Crystal record: Nb2CSi (Pmc21)

This crystal was derived from Ti2CSi (Pmc21; itself made from TiSi by substitution) by replacing Ti by Nb.

Method
We optimised the atoms and lattice with plane-wave r2SCAN in our DFT code, keeping the symmetry. For comparison we relaxed it with PBEsol (our DFT code) and the machine-learned potential PET-OMAD-S.

Computing times, on virtual CPUs of a shared Intel Xeon (Granite Rapids) server
Method | k-points | One run
r2SCAN (our DFT code) | 13×9×7 | 3.8 min on 2 CPUs
r2SCAN (VASP) | 13×9×7 | not given
PBEsol (our DFT code) | 13×9×7 | 3.3 min on 1 CPU
PET-OMAD-S | n/a | under 1 s on 1 CPU
One run is the wall time to compute the 8-atom cell from scratch, at fixed geometry with those k-points, plus any analysis of its bands, orbitals and charges, which differs between methods.

The density of states is a broadened average over interpolated bands, and can be 20% or more from the value at the Fermi level itself. The formation energy's elemental references include diamond-cubic C.

Structure
{"space_group": "Pmc21 (No. 26)", "abc_angstrom": [3.178, 5.656, 6.328], "angles": [90, 90, 90], "sites": [["C", "2a", 0, 0.5332, 0.0706], ["Si", "2b", 0.5, 0.1501, 0.9622], ["Nb", "2a", 0, 0.1172, 0.6564], ["Nb", "2b", 0.5, 0.4175, 0.3108]]}

Stability
At 0 K, PET-OMAD-S finds no imaginary vibration in a supercell of 16 atoms.

Properties
Formation energy (eV/atom): r2SCAN gives −0.255, PBEsol gives −0.262, PET-OMAD-S gives −0.260
Volume per atom (Å³): r2SCAN gives 14.22, PBEsol gives 13.73, PET-OMAD-S gives 13.76
Bulk modulus (GPa): PET-OMAD-S gives 164
Density of states at E_F (states/eV per atom): r2SCAN gives 0.34, PBEsol gives 0.37

It has no band gap in r2SCAN, and the states at the Fermi level are mainly Nb d.